Crystal record: Rb4Hg2O (C2/m)

The starting structure is a calculated one from the Alexandria database (agm005971710).

How was it computed?
r2SCAN: meta-GGA DFT (our DFT code), gave the structure
PBEsol: plane-wave DFT (our DFT code), relaxed for itself

Computing times, on virtual CPUs of a shared AMD EPYC server
Method | k-points | One run
r2SCAN (our DFT code) | 10×6×10 | 2.2 min on 2 CPUs
r2SCAN (VASP) | 10×6×10 | not given
PBEsol (our DFT code) | 10×6×10 | 1.9 min on 1 CPU
r2SCAN (our DFT code, second run) | 10×6×10 | 3.5 min on 2 CPUs
HSE06 (our DFT code) | 10×6×10 | 1.7 min on 16 CPUs
HISS (our DFT code) | 10×6×10 | 4.4 min on 16 CPUs
One run is the wall time to compute the 7-atom cell from scratch, at fixed geometry with those k-points, plus any analysis of its bands, orbitals and charges, which differs between methods.

The density of states is a broadened average over interpolated bands, and can be 20% or more from the value at the Fermi level itself.

Where are the atoms?
data_Rb4Hg2O
_symmetry_space_group_name_H-M 'C2/m'
_symmetry_Int_Tables_number 12
_cell_length_a 17.362
_cell_length_b 4.32
_cell_length_c 7.255
_cell_angle_alpha 90
_cell_angle_beta 91.44
_cell_angle_gamma 90
loop_
_atom_site_label
_atom_site_fract_x
_atom_site_fract_y
_atom_site_fract_z
O1 0 0 0
Rb1 0.8549 0 0.124
Rb2 0.5433 0 0.231
Hg1 0.2176 0 0.385

What does the calculation predict?
Property | Method and value
Formation energy (eV/atom) | r2SCAN gives −0.564, PBEsol gives −0.509
Volume per atom (Å³) | r2SCAN gives 38.86, PBEsol gives 37.63
Bulk modulus (GPa) | PBEsol gives 10
Density of states at E_F (states/eV per atom) | r2SCAN gives 0.35, PBEsol gives 0.36
Shear modulus (GPa) | PBEsol gives 4
Debye temperature from elasticity (K) | PBEsol gives 95
Highest phonon at Γ (cm⁻¹) | PBEsol gives 242

It has no band gap in r2SCAN. It has none in HSE06 or HISS either. The machine-learned potential SevenNet-0 has no result, as it relaxes the parent to another structure.

What is known of its stability?
At 0 K, PBEsol finds no imaginary vibration at the zone centre.